Relaxed structures: HgPtCl6

A uniaxial stress strained HgPtCl6 along [001]. Positive strain is tensile. Indices refer to the conventional cell of the ordered crystal (C2/m). The atoms and the rest of the lattice relaxed, so that the only stress is the imposed one.

HgPtCl6 (C2/m), relaxed in LDA (VASP):
{"group": "C2/m", "cell": {"a": 6.276, "b": 9.909, "c": 6.196, "beta": 108.49}, "sites": [["Cl", "4i", 0.231, 0.5, 0.2734], ["Cl", "8j", 0.2199, 0.3362, 0.7288], ["Hg", "2a", 0, 0, 0], ["Pt", "2d", 0, 0.5, 0.5]]}

HgPtCl6 (C2/m), relaxed in vdW-DF (SIESTA):
{"group": "C2/m", "cell": {"a": 6.682, "b": 10.593, "c": 6.495, "beta": 110.22}, "sites": [["Cl", "4i", 0.2279, 0.5, 0.2858], ["Cl", "8j", 0.2155, 0.3403, 0.7324], ["Hg", "2a", 0, 0, 0], ["Pt", "2d", 0, 0.5, 0.5]]}

HgPtCl6 (C2/m), -3% uniaxial strain along [001], relaxed in HSE06+D3 (VASP):
{"group": "C2/m", "cell": {"a": 6.532, "b": 10.665, "c": 6.167, "beta": 109.53}, "sites": [["Cl", "4i", 0.224, 0.5, 0.2781], ["Cl", "8j", 0.2165, 0.3475, 0.7324], ["Hg", "2a", 0, 0, 0], ["Pt", "2d", 0, 0.5, 0.5]]}

HgPtCl6 (C2/m), -3% uniaxial strain along [001], relaxed in rVV10 (our DFT code):
{"group": "C2/m", "cell": {"a": 6.629, "b": 10.2, "c": 6.185, "beta": 109.03}, "sites": [["Cl", "4i", 0.2288, 0.5, 0.2745], ["Cl", "8j", 0.2143, 0.3355, 0.7355], ["Hg", "2a", 0, 0, 0], ["Pt", "2d", 0, 0.5, 0.5]]}

HgPtCl6 (C2/m), -3% uniaxial strain along [001], relaxed in r2SCAN+D3(BJ) (our DFT code):
{"group": "C2/m", "cell": {"a": 6.509, "b": 10.364, "c": 6.1, "beta": 109.02}, "sites": [["Cl", "4i", 0.229, 0.5, 0.2755], ["Cl", "8j", 0.2151, 0.3413, 0.735], ["Hg", "2a", 0, 0, 0], ["Pt", "2d", 0, 0.5, 0.5]]}

HgPtCl6 (C2/m), -3% uniaxial strain along [001], relaxed in vdW-DF (SIESTA):
{"group": "C2/m", "cell": {"a": 6.776, "b": 10.637, "c": 6.299, "beta": 109.93}, "sites": [["Cl", "4i", 0.2285, 0.5, 0.2836], ["Cl", "8j", 0.2118, 0.3405, 0.737], ["Hg", "2a", 0, 0, 0], ["Pt", "2d", 0, 0.5, 0.5]]}

HgPtCl6 (C2/m), -1.5% uniaxial strain along [001], relaxed in HSE06+D3 (VASP):
{"group": "C2/m", "cell": {"a": 6.483, "b": 10.654, "c": 6.262, "beta": 109.69}, "sites": [["Cl", "4i", 0.224, 0.5, 0.2798], ["Cl", "8j", 0.2183, 0.3475, 0.7302], ["Hg", "2a", 0, 0, 0], ["Pt", "2d", 0, 0.5, 0.5]]}

HgPtCl6 (C2/m), -1.5% uniaxial strain along [001], relaxed in rVV10 (our DFT code):
{"group": "C2/m", "cell": {"a": 6.567, "b": 10.188, "c": 6.281, "beta": 109.05}, "sites": [["Cl", "4i", 0.2297, 0.5, 0.2763], ["Cl", "8j", 0.216, 0.3355, 0.7332], ["Hg", "2a", 0, 0, 0], ["Pt", "2d", 0, 0.5, 0.5]]}

HgPtCl6 (C2/m), -1.5% uniaxial strain along [001], relaxed in r2SCAN+D3(BJ) (our DFT code):
{"group": "C2/m", "cell": {"a": 6.452, "b": 10.354, "c": 6.194, "beta": 109.06}, "sites": [["Cl", "4i", 0.2292, 0.5, 0.2767], ["Cl", "8j", 0.217, 0.3414, 0.7325], ["Hg", "2a", 0, 0, 0], ["Pt", "2d", 0, 0.5, 0.5]]}

HgPtCl6 (C2/m), -1.5% uniaxial strain along [001], relaxed in vdW-DF (SIESTA):
{"group": "C2/m", "cell": {"a": 6.726, "b": 10.616, "c": 6.396, "beta": 110.03}, "sites": [["Cl", "4i", 0.2287, 0.5, 0.285], ["Cl", "8j", 0.2133, 0.3404, 0.7348], ["Hg", "2a", 0, 0, 0], ["Pt", "2d", 0, 0.5, 0.5]]}

HgPtCl6 (C2/m), +1.5% uniaxial strain along [001], relaxed in HSE06+D3 (VASP):
{"group": "C2/m", "cell": {"a": 6.401, "b": 10.635, "c": 6.453, "beta": 110.19}, "sites": [["Cl", "4i", 0.2234, 0.5, 0.2836], ["Cl", "8j", 0.2224, 0.3476, 0.7262], ["Hg", "2a", 0, 0, 0], ["Pt", "2d", 0, 0.5, 0.5]]}

HgPtCl6 (C2/m), +1.5% uniaxial strain along [001], relaxed in rVV10 (our DFT code):
{"group": "C2/m", "cell": {"a": 6.452, "b": 10.178, "c": 6.472, "beta": 109.25}, "sites": [["Cl", "4i", 0.231, 0.5, 0.2797], ["Cl", "8j", 0.2201, 0.3358, 0.7285], ["Hg", "2a", 0, 0, 0], ["Pt", "2d", 0, 0.5, 0.5]]}

HgPtCl6 (C2/m), +1.5% uniaxial strain along [001], relaxed in r2SCAN+D3(BJ) (our DFT code):
{"group": "C2/m", "cell": {"a": 6.349, "b": 10.348, "c": 6.383, "beta": 109.36}, "sites": [["Cl", "4i", 0.2291, 0.5, 0.2794], ["Cl", "8j", 0.2215, 0.3418, 0.7277], ["Hg", "2a", 0, 0, 0], ["Pt", "2d", 0, 0.5, 0.5]]}

HgPtCl6 (C2/m), +1.5% uniaxial strain along [001], relaxed in vdW-DF (SIESTA):
{"group": "C2/m", "cell": {"a": 6.645, "b": 10.577, "c": 6.591, "beta": 110.48}, "sites": [["Cl", "4i", 0.2268, 0.5, 0.2868], ["Cl", "8j", 0.2176, 0.3402, 0.7302], ["Hg", "2a", 0, 0, 0], ["Pt", "2d", 0, 0.5, 0.5]]}

HgPtCl6 (C2/m), +3% uniaxial strain along [001], relaxed in HSE06+D3 (VASP):
{"group": "C2/m", "cell": {"a": 6.37, "b": 10.623, "c": 6.548, "beta": 110.58}, "sites": [["Cl", "4i", 0.2223, 0.5, 0.2853], ["Cl", "8j", 0.2248, 0.3476, 0.7242], ["Hg", "2a", 0, 0, 0], ["Pt", "2d", 0, 0.5, 0.5]]}

HgPtCl6 (C2/m), +3% uniaxial strain along [001], relaxed in rVV10 (our DFT code):
{"group": "C2/m", "cell": {"a": 6.401, "b": 10.177, "c": 6.568, "beta": 109.45}, "sites": [["Cl", "4i", 0.2309, 0.5, 0.2813], ["Cl", "8j", 0.2225, 0.336, 0.7262], ["Hg", "2a", 0, 0, 0], ["Pt", "2d", 0, 0.5, 0.5]]}

HgPtCl6 (C2/m), +3% uniaxial strain along [001], relaxed in r2SCAN+D3(BJ) (our DFT code):
{"group": "C2/m", "cell": {"a": 6.303, "b": 10.349, "c": 6.478, "beta": 109.61}, "sites": [["Cl", "4i", 0.2288, 0.5, 0.2811], ["Cl", "8j", 0.224, 0.342, 0.7254], ["Hg", "2a", 0, 0, 0], ["Pt", "2d", 0, 0.5, 0.5]]}

HgPtCl6 (C2/m), +3% uniaxial strain along [001], relaxed in LDA (VASP):
{"group": "C2/m", "cell": {"a": 6.16, "b": 9.911, "c": 6.382, "beta": 108.78}, "sites": [["Cl", "4i", 0.2332, 0.5, 0.2781], ["Cl", "8j", 0.2244, 0.3367, 0.7243], ["Hg", "2a", 0, 0, 0], ["Pt", "2d", 0, 0.5, 0.5]]}

HgPtCl6 (C2/m), +3% uniaxial strain along [001], relaxed in vdW-DF (SIESTA):
{"group": "C2/m", "cell": {"a": 6.615, "b": 10.557, "c": 6.688, "beta": 110.84}, "sites": [["Cl", "4i", 0.2251, 0.5, 0.2877], ["Cl", "8j", 0.22, 0.34, 0.728], ["Hg", "2a", 0, 0, 0], ["Pt", "2d", 0, 0.5, 0.5]]}

HgPtCl6 (C2/m), +3% uniaxial strain along [001], other dimensions held, relaxed in HSE06+D3 (VASP):
{"group": "C2/m", "cell": {"a": 6.462, "b": 10.65, "c": 6.549, "beta": 110.44}, "sites": [["Cl", "4i", 0.22, 0.5, 0.2856], ["Cl", "8j", 0.2235, 0.3488, 0.725], ["Hg", "2a", 0, 0, 0], ["Pt", "2d", 0, 0.5, 0.5]]}

HgPtCl6 (C2/m), +3% uniaxial strain along [001], other dimensions held, relaxed in rVV10 (our DFT code):
{"group": "C2/m", "cell": {"a": 6.529, "b": 10.181, "c": 6.568, "beta": 109.65}, "sites": [["Cl", "4i", 0.2267, 0.5, 0.2813], ["Cl", "8j", 0.2212, 0.3369, 0.7271], ["Hg", "2a", 0, 0, 0], ["Pt", "2d", 0, 0.5, 0.5]]}

HgPtCl6 (C2/m), +3% uniaxial strain along [001], other dimensions held, relaxed in r2SCAN+D3(BJ) (our DFT code):
{"group": "C2/m", "cell": {"a": 6.419, "b": 10.349, "c": 6.478, "beta": 109.71}, "sites": [["Cl", "4i", 0.2255, 0.5, 0.2815], ["Cl", "8j", 0.2225, 0.3428, 0.7264], ["Hg", "2a", 0, 0, 0], ["Pt", "2d", 0, 0.5, 0.5]]}

HgPtCl6 (C2/m), +3% uniaxial strain along [001], other dimensions held, relaxed in vdW-DF (SIESTA):
{"group": "C2/m", "cell": {"a": 6.705, "b": 10.596, "c": 6.689, "beta": 110.72}, "sites": [["Cl", "4i", 0.2239, 0.5, 0.289], ["Cl", "8j", 0.2184, 0.3413, 0.729], ["Hg", "2a", 0, 0, 0], ["Pt", "2d", 0, 0.5, 0.5]]}
